Computed properties of BaPTe3 (P21/c)

BaPTe3 was derived from BaPS3 (P21/c) by replacing S by Te.

Method
Structure relaxed by PBEsol in the program VASP. Also run on that structure: the hybrid HSE06@PBE (GPAW). Relaxed separately: the machine-learned potential MACE-MPA-0.

Computing times, on virtual CPUs of a shared server
Method | k-points | One run
PBEsol (VASP) | 4×3×2 | not given
HSE06@PBE (GPAW) | 2×2×1 | 1.9 min on 8 CPUs
MACE-MPA-0 | n/a | under 1 s on 1 CPU
One run is the wall time to compute the 20-atom cell from scratch, at fixed geometry with those k-points, plus any analysis of its bands, orbitals and charges, which differs between methods.

The HSE06@PBE k-mesh misses a band edge, which was reached by a step of 0.18 eV along the PBEsol bands. Spin-orbit coupling is left out of the properties listed below, though the crystal holds Te. The formation energy's elemental references include orthorhombic P. In PBEsol, the conduction edge lies off the points of symmetry and was only roughly located, which at times puts the electron mass 10% or more off.

Properties
Property | Method and value
Band gap (eV) | PBEsol gives 0.96, HSE06@PBE gives 1.61
Formation energy (eV/atom) | PBEsol gives −0.701, MACE-MPA-0 gives −0.733
Volume per atom (Å³) | PBEsol gives 33.41, MACE-MPA-0 gives 36.23
Bulk modulus (GPa) | MACE-MPA-0 gives 24
Harmonic-mean electron mass (m_e) | PBEsol gives 0.467

In PBEsol the gap is indirect; the valence edge is mainly Te p; the conduction edge is mainly Te p and P s.

Stability
At 0 K, MACE-MPA-0 finds no imaginary vibration in a supercell of 80 atoms.

Structure
The crystal is monoclinic, P21/c (No. 14), with a = 7.805 Å, b = 8.188 Å, c = 12.775 Å, β = 125.1°. Its sites are P 4e (0.601, 0.393, 0.0582); Te 4e (0.145, 0.998, 0.2237), 4e (0.239, 0.731, 0.0452), 4e (0.350, 0.197, 0.0408); Ba 4e (0.264, 0.415, 0.2438). Ba has 8 Te at 3.51 to 3.72 Å.